Relaxed structures: RuPtCuAl3

In RuPtCuAl3, every Ru atom was replaced by Co or Ir. Each began in the structure of RuPtCuAl3, and the atoms and the lattice relaxed within its symmetry.

RuPtCuAl3 (Cmmm), relaxed in r2SCAN (VASP):
{"group": "Cmmm", "cell": {"a": 4.143, "b": 12.469, "c": 12.569}, "sites": [["Al", "2b", 0, 0.5, 0], ["Al", "2c", 0, 0.5, 0.5], ["Al", "4i", 0, 0.1714, 0], ["Al", "4j", 0, 0.1687, 0.5], ["Al", "4l", 0, 0.5, 0.2467], ["Al", "8n", 0, 0.1674, 0.2394], ["Cu", "4k", 0, 0, 0.1229], ["Cu", "4k", 0, 0, 0.383], ["Pt", "8n", 0, 0.3361, 0.3645], ["Ru", "8n", 0, 0.3396, 0.1214]]}

RuPtCuAl3 (Cmmm), relaxed in PBEsol (VASP):
{"group": "Cmmm", "cell": {"a": 4.137, "b": 12.451, "c": 12.554}, "sites": [["Al", "2b", 0, 0.5, 0], ["Al", "2c", 0, 0.5, 0.5], ["Al", "4i", 0, 0.1712, 0], ["Al", "4j", 0, 0.1687, 0.5], ["Al", "4l", 0, 0.5, 0.2467], ["Al", "8n", 0, 0.1673, 0.2394], ["Cu", "4k", 0, 0, 0.123], ["Cu", "4k", 0, 0, 0.3831], ["Pt", "8n", 0, 0.3358, 0.3647], ["Ru", "8n", 0, 0.3396, 0.1214]]}

CoPtCuAl3 (Cmmm), relaxed in PBEsol (VASP):
{"group": "Cmmm", "cell": {"a": 4.09, "b": 12.343, "c": 12.213}, "sites": [["Al", "2b", 0, 0.5, 0], ["Al", "2c", 0, 0.5, 0.5], ["Al", "4i", 0, 0.173, 0], ["Al", "4j", 0, 0.1675, 0.5], ["Al", "4l", 0, 0.5, 0.234], ["Al", "8n", 0, 0.1687, 0.2294], ["Co", "8n", 0, 0.3349, 0.1158], ["Cu", "4k", 0, 0, 0.1164], ["Cu", "4k", 0, 0, 0.3731], ["Pt", "8n", 0, 0.3366, 0.3603]]}

IrPtCuAl3 (Cmmm), relaxed in PBEsol (VASP):
{"group": "Cmmm", "cell": {"a": 4.186, "b": 12.586, "c": 12.397}, "sites": [["Al", "2b", 0, 0.5, 0], ["Al", "2c", 0, 0.5, 0.5], ["Al", "4i", 0, 0.1656, 0], ["Al", "4j", 0, 0.1665, 0.5], ["Al", "4l", 0, 0.5, 0.2459], ["Al", "8n", 0, 0.1651, 0.2436], ["Cu", "4k", 0, 0, 0.1271], ["Cu", "4k", 0, 0, 0.3775], ["Ir", "8n", 0, 0.3354, 0.1206], ["Pt", "8n", 0, 0.3348, 0.3675]]}
